Computed properties of PbSn2ZnSe4 (P2/m)

PbSn2ZnSe4 was modelled from PbSn2HgSe4 (P2/m) by replacing Hg by Zn.

We optimised the atoms and lattice with plane-wave r2SCAN in VASP, keeping the symmetry. For comparison we relaxed it with PBEsol (VASP) and the machine-learned potential PET-OMat-S.

Computing times, on virtual CPUs of a shared Intel Xeon server
Method | k-points | One run
r2SCAN (VASP) | 5×8×5 | 3.8 min on 6 CPUs
PBEsol (VASP) | 5×8×5 | 5 min on 1 CPU
HSE06 (VASP) | 6×8×6 | 71 min on 16 CPUs
PET-OMat-S | n/a | under 1 s on 1 CPU
One run is the wall time to compute the 8-atom cell from scratch, at fixed geometry with those k-points, plus any analysis of its bands, orbitals and charges, which differs between methods. HSE06 (VASP) takes its exact exchange from every second k-point along each axis.

A machine-learned potential finds that this structure, once disturbed, distorts and gains at least 14 meV per atom. The density of states is a broadened average over interpolated bands, and can be 20% or more from the value at the Fermi level itself.

{"space_group": "P2/m (No. 10)", "abc_angstrom": [7.177, 4.178, 7.267], "angles": [90, 109.27, 90], "sites": [["Se", "2m", 0.2322, 0, 0.7263], ["Se", "2n", 0.2418, 0.5, 0.2697], ["Sn", "1e", 0.5, 0.5, 0], ["Sn", "1g", 0.5, 0, 0.5], ["Zn", "1f", 0, 0.5, 0.5], ["Pb", "1a", 0, 0, 0]]}

At 0 K, PET-OMat-S finds it unstable, with imaginary vibration at the zone centre (down to 78i cm⁻¹).

Property | r2SCAN | PBEsol | PET-OMat-S
Formation energy (eV/atom) | −0.440 | −0.401 | −0.412
Volume per atom (Å³) | 25.71 | 24.88 | 26.36
Bulk modulus (GPa) | n/a | n/a | 50
Density of states at E_F (states/eV per atom) | 0.07 | 0.12 | n/a

It has no band gap in r2SCAN. It has none in HSE06 either.